Crystal record: Y2ScIrIn3Sn2 (Amm2)

This crystal was derived from Y2ScIrGa3Ge2 (Amm2) by replacing Ge by Sn, then replacing Ga by In.

Method
We optimised the atoms and lattice with plane-wave r2SCAN in our DFT code, keeping the symmetry. For comparison we relaxed it with PBEsol (our DFT code) and the machine-learned potential SevenNet-0.

Computing times, on virtual CPUs of a shared AMD EPYC server
Method | k-points | One run
r2SCAN (our DFT code) | 8×5×5 | 1.9 min on 1 CPU
r2SCAN (VASP) | 8×5×5 | not given
PBEsol (our DFT code) | 8×5×5 | 81 s on 1 CPU
MS-PBEl (VASP) | 8×5×5 | not given
r2SCAN+D3(BJ) (our DFT code) | 8×5×5 | 63 s on 1 CPU
HSE06 (our DFT code) | 8×5×5 | 3.1 min on 8 CPUs
SevenNet-0 | n/a | under 1 s on 1 CPU
One run is the wall time to compute the 9-atom cell from scratch, at fixed geometry with those k-points, plus any analysis of its bands, orbitals and charges, which differs between methods.

The density of states is a broadened average over interpolated bands, and can be 20% or more from the value at the Fermi level itself.

Properties
Formation energy (eV/atom): r2SCAN gives −0.717, PBEsol gives −0.653, SevenNet-0 gives −0.608
Volume per atom (Å³): r2SCAN gives 23.46, PBEsol gives 22.78, SevenNet-0 gives 24.46
Bulk modulus (GPa): PBEsol gives 82, SevenNet-0 gives 59
Density of states at E_F (states/eV per atom): r2SCAN gives 0.27, PBEsol gives 0.28
Shear modulus (GPa): PBEsol gives 49, SevenNet-0 gives 9
Debye temperature from elasticity (K): PBEsol gives 286, SevenNet-0 gives 131
Highest phonon at Γ (cm⁻¹): PBEsol gives 197, SevenNet-0 gives 173

It has no band gap in r2SCAN. It has none in HSE06 either.

Stability
At 0 K, PBEsol finds no imaginary vibration at the zone centre.

Structure
The crystal is orthorhombic (Amm2). Its primitive cell in extended XYZ format, in Å:
9
Lattice="4.3571 0 0 0 6.403 3.7843 0 -6.403 3.7843" pbc="T T T"
Sc 0 0 3.148
In 2.179 0 0.137
In 2.179 1.537 5.077
In 2.179 -1.537 5.077
Sn 2.179 2.044 2.21
Sn 2.179 -2.044 2.21
Y 0 -3.897 3.686
Y 0 3.897 3.686
Ir 0 0 5.905